Computed properties of Pb2RuFeO6 (Fm-3m)

Pb2RuFeO6 was built from Sr2RuFeO6 (Fm-3m) by replacing Sr by Pb.

How was it computed?
PBE: plane-wave DFT (VASP), gave the structure
MACE-MPA-0: machine-learned potential, relaxed for itself

Computing times, on virtual CPUs of a shared server
Method | k-points | One run
PBE (VASP) | 7×7×7 | 2.8 min on 2 CPUs
MACE-MPA-0 | n/a | under 1 s on 1 CPU
One run is the wall time to compute the 10-atom cell from scratch, at fixed geometry with those k-points, plus any analysis of its bands, orbitals and charges, which differs between methods.

A machine-learned potential finds that this structure, once disturbed, distorts and gains at least 12 meV per atom. PBE often misses the gap of magnetic compounds like this one. Bulk Pb2RuFeO6 was computed with parallel spins. At its relaxed geometry under PBE, one antiparallel start ends about 35 meV per magnetic atom lower, so the moment, gap and stability given are not the ground state's.

Where are the atoms?
data_Pb2RuFeO6
_symmetry_space_group_name_H-M 'Fm-3m'
_symmetry_Int_Tables_number 225
_cell_length_a 7.966
_cell_length_b 7.966
_cell_length_c 7.966
_cell_angle_alpha 90
_cell_angle_beta 90
_cell_angle_gamma 90
loop_
_atom_site_label
_atom_site_fract_x
_atom_site_fract_y
_atom_site_fract_z
O1 0 0 0.2541
Fe1 0 0 0
Pb1 0.25 0.25 0.25
Ru1 0 0 0.5

What does the calculation predict?
Method | Formation energy (eV/atom) | Spin moment per atom (μB) | Volume per atom (Å³) | Bulk modulus (GPa)
PBE | −1.052 | 0.67 | 12.64 | n/a
MACE-MPA-0 | n/a | n/a | 12.71 | 165

It has no band gap in PBE, and the states at the Fermi level are mainly Ru d and O p. In Quantum ESPRESSO, PBE converged to another spin state.

What is known of its stability?
At 0 K, MACE-MPA-0 finds it unstable, with imaginary vibration at the zone centre (down to 152i cm⁻¹).